Relaxed structures: YCo2NiGa4

In YCo2NiGa4, every Co atom was replaced by Fe, Ru or Pt. Each began in the structure of YCo2NiGa4, and the atoms and the lattice relaxed within its symmetry.

YCo2NiGa4 (R-3m), relaxed in HSE03:
{"group": "R-3m", "cell": {"a": 4.012, "c": 25.66}, "sites": [["Co", "6c", 0, 0, 0.2278], ["Ga", "6c", 0, 0, 0.131], ["Ga", "6c", 0, 0, 0.4045], ["Ni", "3b", 0, 0, 0.5], ["Y", "3a", 0, 0, 0]]}

YFe2NiGa4 (R-3m), spin-polarized, relaxed in PBEsol (doubtful: two programs disagree under PBEsol):
{"group": "R-3m", "cell": {"a": 4.026, "c": 25.001}, "sites": [["Fe", "6c", 0, 0, 0.2312], ["Ga", "6c", 0, 0, 0.1305], ["Ga", "6c", 0, 0, 0.4032], ["Ni", "3b", 0, 0, 0.5], ["Y", "3a", 0, 0, 0]]}

YFe2NiGa4 (R-3m), spin-polarized, relaxed in r2SCAN+rVV10:
{"group": "R-3m", "cell": {"a": 4.064, "c": 26.133}, "sites": [["Fe", "6c", 0, 0, 0.2335], ["Ga", "6c", 0, 0, 0.1325], ["Ga", "6c", 0, 0, 0.4023], ["Ni", "3b", 0, 0, 0.5], ["Y", "3a", 0, 0, 0]]}

YFe2NiGa4 (R-3m), spin-polarized, relaxed in HSE03:
{"group": "R-3m", "cell": {"a": 4.116, "c": 26.643}, "sites": [["Fe", "6c", 0, 0, 0.2341], ["Ga", "6c", 0, 0, 0.1325], ["Ga", "6c", 0, 0, 0.4021], ["Ni", "3b", 0, 0, 0.5], ["Y", "3a", 0, 0, 0]]}

YRu2NiGa4 (R-3m), relaxed in PBEsol:
{"group": "R-3m", "cell": {"a": 4.161, "c": 24.873}, "sites": [["Ga", "6c", 0, 0, 0.1314], ["Ga", "6c", 0, 0, 0.4004], ["Ni", "3b", 0, 0, 0.5], ["Ru", "6c", 0, 0, 0.2334], ["Y", "3a", 0, 0, 0]]}

YRu2NiGa4 (R-3m), relaxed in r2SCAN+rVV10:
{"group": "R-3m", "cell": {"a": 4.16, "c": 25.098}, "sites": [["Ga", "6c", 0, 0, 0.1318], ["Ga", "6c", 0, 0, 0.4016], ["Ni", "3b", 0, 0, 0.5], ["Ru", "6c", 0, 0, 0.2329], ["Y", "3a", 0, 0, 0]]}

YRu2NiGa4 (R-3m), relaxed in HSE03:
{"group": "R-3m", "cell": {"a": 4.179, "c": 25.161}, "sites": [["Ga", "6c", 0, 0, 0.1317], ["Ga", "6c", 0, 0, 0.4022], ["Ni", "3b", 0, 0, 0.5], ["Ru", "6c", 0, 0, 0.233], ["Y", "3a", 0, 0, 0]]}

YPt2NiGa4 (R-3m), relaxed in PBEsol:
{"group": "R-3m", "cell": {"a": 4.195, "c": 25.302}, "sites": [["Ga", "6c", 0, 0, 0.1353], ["Ga", "6c", 0, 0, 0.3997], ["Ni", "3b", 0, 0, 0.5], ["Pt", "6c", 0, 0, 0.2402], ["Y", "3a", 0, 0, 0]]}

YPt2NiGa4 (R-3m), relaxed in r2SCAN+rVV10:
{"group": "R-3m", "cell": {"a": 4.189, "c": 25.563}, "sites": [["Ga", "6c", 0, 0, 0.1358], ["Ga", "6c", 0, 0, 0.4009], ["Ni", "3b", 0, 0, 0.5], ["Pt", "6c", 0, 0, 0.2394], ["Y", "3a", 0, 0, 0]]}

YPt2NiGa4 (R-3m), relaxed in HSE06:
{"group": "R-3m", "cell": {"a": 4.212, "c": 25.675}, "sites": [["Ga", "6c", 0, 0, 0.1362], ["Ga", "6c", 0, 0, 0.4019], ["Ni", "3b", 0, 0, 0.5], ["Pt", "6c", 0, 0, 0.2402], ["Y", "3a", 0, 0, 0]]}

YPt2NiGa4 (R-3m), relaxed in HSE03:
{"group": "R-3m", "cell": {"a": 4.217, "c": 25.677}, "sites": [["Ga", "6c", 0, 0, 0.1361], ["Ga", "6c", 0, 0, 0.4017], ["Ni", "3b", 0, 0, 0.5], ["Pt", "6c", 0, 0, 0.2402], ["Y", "3a", 0, 0, 0]]}

YRu2NiGa4 (R-3m), held on the lattice of YCo2NiGa4, relaxed in r2SCAN:
{"group": "R-3m", "cell": {"a": 4.018, "c": 25.502}, "sites": [["Ga", "6c", 0, 0, 0.1336], ["Ga", "6c", 0, 0, 0.4005], ["Ni", "3b", 0, 0, 0.5], ["Ru", "6c", 0, 0, 0.234], ["Y", "3a", 0, 0, 0]]}

YRu2NiGa4 (R-3m), held on the lattice of YCo2NiGa4, relaxed in PBEsol:
{"group": "R-3m", "cell": {"a": 4.008, "c": 25.2}, "sites": [["Ga", "6c", 0, 0, 0.133], ["Ga", "6c", 0, 0, 0.3991], ["Ni", "3b", 0, 0, 0.5], ["Ru", "6c", 0, 0, 0.2344], ["Y", "3a", 0, 0, 0]]}

YRu2NiGa4 (R-3m), held on the lattice of YCo2NiGa4, relaxed in r2SCAN+rVV10:
{"group": "R-3m", "cell": {"a": 4.005, "c": 25.381}, "sites": [["Ga", "6c", 0, 0, 0.1335], ["Ga", "6c", 0, 0, 0.4002], ["Ni", "3b", 0, 0, 0.5], ["Ru", "6c", 0, 0, 0.2341], ["Y", "3a", 0, 0, 0]]}

YRu2NiGa4 (R-3m), held on the lattice of YCo2NiGa4, relaxed in HSE03:
{"group": "R-3m", "cell": {"a": 4.013, "c": 25.659}, "sites": [["Ga", "6c", 0, 0, 0.1334], ["Ga", "6c", 0, 0, 0.4009], ["Ni", "3b", 0, 0, 0.5], ["Ru", "6c", 0, 0, 0.2337], ["Y", "3a", 0, 0, 0]]}
